Monoclinic WGePbO6 from first principles

This crystal was derived from SnGeSiO6 (P2; itself made from SiO2 by substitution) by replacing Si by Pb, then replacing Sn by Zr, then replacing Zr by W.

Method
VASP relaxed the cell in PBEsol, with PBE PAW potentials (O, Ge_d, W_sv, Pb_d), a 520 eV cutoff, Gaussian smearing of 0.02 eV. That geometry also served for the hybrid HSE06@PBE (GPAW).

Computing times, on virtual CPUs of a shared server
Method | k-points | One run
PBEsol (VASP) | 5×4×5 | not given
LAK (VASP) | 5×4×5 | not given
HSE06@PBE (GPAW) | 3×2×3 | 2.7 min on 4 CPUs
One run is the wall time to compute the 9-atom cell from scratch, at fixed geometry with those k-points, plus any analysis of its bands, orbitals and charges, which differs between methods.

The cell's proportions changed by 40% as it relaxed. A machine-learned potential finds that this structure, once disturbed, distorts and gains at least 83 meV per atom. The HSE06@PBE k-mesh misses a band edge, which was reached by a step of 0.09 eV along the PBEsol bands. Spin-orbit coupling is left out of the properties listed below, though the crystal holds Pb and W.

Properties
Method | Band gap (eV) | Formation energy (eV/atom) | Volume per atom (Å³) | Harmonic-mean electron mass (m_e)
PBEsol | 3.39 | −1.674 | 20.69 | 1.387
HSE06@PBE | 4.89 | n/a | n/a | n/a

In PBEsol the gap is indirect; the valence edge is mainly O p; the conduction edge is mainly W d and O p. Local-orbital PBE in the program CP2K disagrees on the volume per atom, giving 22.61 Å³. The machine-learned potential PET-OMAD-S+D3(BJ) has no result, as it relaxes the crystal to another structure.

Structure
data_WGePbO6
_symmetry_space_group_name_H-M 'P2'
_symmetry_Int_Tables_number 3
_cell_length_a 5.851
_cell_length_b 5.527
_cell_length_c 5.946
_cell_angle_alpha 90
_cell_angle_beta 104.42
_cell_angle_gamma 90
loop_
_atom_site_label
_atom_site_fract_x
_atom_site_fract_y
_atom_site_fract_z
O1 0.4231 0.501 0.235
O2 0.0781 0.7885 0.7453
O3 0.2627 0.151 0.4956
Pb1 0.5 0.7743 0
Ge1 0.5 0.3688 0.5
W1 0 0.9758 0.5